Computed properties of LiAuSe2 (C2/c)

This crystal was derived from LiAuO2 (C2/c) by replacing O by Se.

PBE: plane-wave DFT (Quantum ESPRESSO), gave the structure
r2SCAN: meta-GGA DFT (VASP), at the PBE geometry

Computing times, on virtual CPUs of a shared server
Method | k-points | One run
PBE (Quantum ESPRESSO) | 8×8×6 | 3.8 min on 8 CPUs
r2SCAN (VASP) | 8×8×6 | not given
One run is the wall time to compute the 8-atom cell from scratch, at fixed geometry with those k-points, plus any analysis of its bands, orbitals and charges, which differs between methods.

An atom moved by 0.9 Å as the cell relaxed, so its bonds may not be those that it was built with. The cell's proportions changed by 32% as it relaxed. A machine-learned potential finds that this structure, once disturbed, distorts and gains at least 10 meV per atom. The density of states is a broadened average over interpolated bands, and can be 20% or more from the value at the Fermi level itself.

Property | PBE | r2SCAN
Formation energy (eV/atom) | −0.422 | n/a
Volume per atom (Å³) | 21.68 | n/a
Density of states at E_F (states/eV per atom) | 0.14 | 0.06

It has no band gap in PBE, and the states at the Fermi level are mainly Se p. The machine-learned potential SevenNet-0 has no result, as it relaxes the crystal to another structure.

The crystal is monoclinic (C2/c). Its primitive cell in extended XYZ format, in Å:
8
Lattice="6.2077 -2.1297 0.3953 6.2077 2.1297 0.3953 -2.168 0 6.4218" pbc="T T T"
Li 4.582 -1.42 5.212
Li 5.666 1.42 2.001
Se 7.444 -0.385 1.483
Se 6.36 0.385 4.693
Se 3.887 -0.385 2.519
Se 2.803 0.385 5.73
Au 2.02 1.065 3.409
Au 3.104 -1.065 0.198